Relaxed structures: Pb2HgSeTe2

In Pb2HgSeTe2, every Pb atom was replaced by Sn or Eu. Each began in the structure of Pb2HgSeTe2, and the atoms and the lattice relaxed within its symmetry.

Pb2HgSeTe2 (I4/mmm), unstable to distortion according to a learned potential, relaxed in PBEsol (our DFT code):
{"group": "I4/mmm", "cell": {"a": 4.506, "c": 18.004}, "sites": [["Hg", "2b", 0, 0, 0.5], ["Pb", "4e", 0, 0, 0.1576], ["Se", "2a", 0, 0, 0], ["Te", "4e", 0, 0, 0.3425]]}

Pb2HgSeTe2 (I4/mmm), unstable to distortion according to a learned potential, relaxed in GAM (VASP):
{"group": "I4/mmm", "cell": {"a": 4.855, "c": 18.82}, "sites": [["Hg", "2b", 0, 0, 0.5], ["Pb", "4e", 0, 0, 0.1495], ["Se", "2a", 0, 0, 0], ["Te", "4e", 0, 0, 0.3487]]}

Pb2HgSeTe2 (I4/mmm), unstable to distortion according to a learned potential, relaxed in HSE06 (our DFT code):
{"group": "I4/mmm", "cell": {"a": 4.621, "c": 18.121}, "sites": [["Hg", "2b", 0, 0, 0.5], ["Pb", "4e", 0, 0, 0.1537], ["Se", "2a", 0, 0, 0], ["Te", "4e", 0, 0, 0.3463]]}

Sn2HgSeTe2 (I4/mmm), unstable to distortion according to a learned potential, relaxed in GAM (VASP):
{"group": "I4/mmm", "cell": {"a": 4.778, "c": 18.63}, "sites": [["Hg", "2b", 0, 0, 0.5], ["Se", "2a", 0, 0, 0], ["Sn", "4e", 0, 0, 0.1464], ["Te", "4e", 0, 0, 0.3474]]}

Sn2HgSeTe2 (I4/mmm), unstable to distortion according to a learned potential, relaxed in r2SCAN (VASP):
{"group": "I4/mmm", "cell": {"a": 4.469, "c": 17.89}, "sites": [["Hg", "2b", 0, 0, 0.5], ["Se", "2a", 0, 0, 0], ["Sn", "4e", 0, 0, 0.155], ["Te", "4e", 0, 0, 0.3386]]}

Sn2HgSeTe2 (I4/mmm), unstable to distortion according to a learned potential, relaxed in HSE06 (our DFT code):
{"group": "I4/mmm", "cell": {"a": 4.472, "c": 17.847}, "sites": [["Hg", "2b", 0, 0, 0.5], ["Se", "2a", 0, 0, 0], ["Sn", "4e", 0, 0, 0.1544], ["Te", "4e", 0, 0, 0.3399]]}

Eu2HgSeTe2 (I4/mmm), spin-polarized, unstable to distortion according to a learned potential, relaxed in r2SCAN (VASP):
{"group": "I4/mmm", "cell": {"a": 4.468, "c": 19.219}, "sites": [["Eu", "4e", 0, 0, 0.1538], ["Hg", "2b", 0, 0, 0.5], ["Se", "2a", 0, 0, 0], ["Te", "4e", 0, 0, 0.3275]]}

Eu2HgSeTe2 (I4/mmm), spin-polarized, unstable to distortion according to a learned potential, relaxed in HSE06 (our DFT code) (doubtful: it relaxed to a cell whose proportions differ from the given one's by over 8%):
{"group": "I4/mmm", "cell": {"a": 4.665, "c": 18.247}, "sites": [["Eu", "4e", 0, 0, 0.1562], ["Hg", "2b", 0, 0, 0.5], ["Se", "2a", 0, 0, 0], ["Te", "4e", 0, 0, 0.3433]]}

Sn2HgSeTe2 (I4/mmm), held on the lattice of Pb2HgSeTe2, relaxed in PBEsol (our DFT code):
{"group": "I4/mmm", "cell": {"a": 4.506, "c": 18.004}, "sites": [["Hg", "2b", 0, 0, 0.5], ["Se", "2a", 0, 0, 0], ["Sn", "4e", 0, 0, 0.1547], ["Te", "4e", 0, 0, 0.3399]]}

Sn2HgSeTe2 (I4/mmm), held on the lattice of Pb2HgSeTe2, relaxed in GAM (VASP):
{"group": "I4/mmm", "cell": {"a": 4.856, "c": 18.818}, "sites": [["Hg", "2b", 0, 0, 0.5], ["Se", "2a", 0, 0, 0], ["Sn", "4e", 0, 0, 0.1434], ["Te", "4e", 0, 0, 0.3505]]}

Sn2HgSeTe2 (I4/mmm), held on the lattice of Pb2HgSeTe2, relaxed in r2SCAN (VASP):
{"group": "I4/mmm", "cell": {"a": 4.613, "c": 18.177}, "sites": [["Hg", "2b", 0, 0, 0.5], ["Se", "2a", 0, 0, 0], ["Sn", "4e", 0, 0, 0.1498], ["Te", "4e", 0, 0, 0.3447]]}

Sn2HgSeTe2 (I4/mmm), held on the lattice of Pb2HgSeTe2, relaxed in HSE06 (our DFT code):
{"group": "I4/mmm", "cell": {"a": 4.622, "c": 18.123}, "sites": [["Hg", "2b", 0, 0, 0.5], ["Se", "2a", 0, 0, 0], ["Sn", "4e", 0, 0, 0.1491], ["Te", "4e", 0, 0, 0.3463]]}
